Computed properties of CsCuCl2Br (Cmcm)

The starting structure is that of CsCuCl3 (P6_3mc), with 1/3 of the Cl replaced by Br in one ordered arrangement.

How was it computed?
The geometry is from PBEsol (our DFT code, 420 eV cutoff) under symmetry constraints. Single-point runs followed with r2SCAN (our DFT code). Values from the machine-learned potential PET-OMat-S follow a separate relaxation.

Computing times, on virtual CPUs of a shared Intel Xeon (Granite Rapids) server
Method | k-points | One run
PBEsol (our DFT code) | 5×5×5 | 47 s on 6 CPUs
r2SCAN (our DFT code) | 5×5×5 | 2.9 min on 2 CPUs
PET-OMat-S | n/a | under 1 s on 1 CPU
One run is the wall time to compute the 10-atom cell from scratch, at fixed geometry with those k-points, plus any analysis of its bands, orbitals and charges, which differs between methods.

The density of states is a broadened average over interpolated bands, and can be 20% or more from the value at the Fermi level itself. PBEsol often misses the gap of magnetic compounds like this one. The formation energy's elemental references include the Br2 molecule. Bulk CsCuCl2Br was computed with parallel spins. At its relaxed geometry under PBEsol, the lower of two antiparallel starts ends within 15 meV per magnetic atom, so the true order is left open.

Where are the atoms?
The crystal is orthorhombic (Cmcm). Its primitive cell in POSCAR format:
CsCuCl2Br
1.0
3.6143 -6.2112 0
3.6143 6.2112 0
0 0 6.0043
Cl Cu Br Cs
4 2 2 2
Direct
0.8463 0.7042 0.729
0.7042 0.8463 0.229
0.1537 0.2958 0.229
0.2958 0.1537 0.729
0 0 0.479
0 0 0.979
0.174 0.826 0.229
0.826 0.174 0.729
0.6656 0.3344 0.229
0.3344 0.6656 0.729

What is known of its stability?
At 0 K, PBEsol finds it unstable, with imaginary vibration at the zone centre (down to 56i cm⁻¹).

What does the calculation predict?
Method | Formation energy (eV/atom) | Spin moment per atom (μB) | Volume per atom (Å³) | Density of states at E_F (states/eV per atom)
PBEsol | −1.122 | 0.20 | 26.96 | 0.75
PET-OMat-S | −1.200 | n/a | 30.87 | n/a
r2SCAN | n/a | 0.20 | n/a | 0.59

It has no band gap in PBEsol, and the states at the Fermi level are mainly Cu d and Cl p. Local-orbital PBE in the program SIESTA disagrees on the density of states at E_F, giving 1.12 states/eV per atom.